Relaxed structures: ScRuP

In ScRuP, every Sc atom was replaced by Li, Ti, Zr or Hf. Each began in the structure of ScRuP, and the atoms and the lattice relaxed within its symmetry.

TiRuP (P-62m), held on the lattice of ScRuP, relaxed in PBEsol (VASP):
{"group": "P-62m", "cell": {"a": 6.485, "c": 3.605}, "sites": [["P", "1b", 0, 0, 0.5], ["P", "2c", "1/3", "2/3", 0], ["Ru", "3f", 0, 0.247, 0], ["Ti", "3g", 0, 0.5881, 0.5]]}
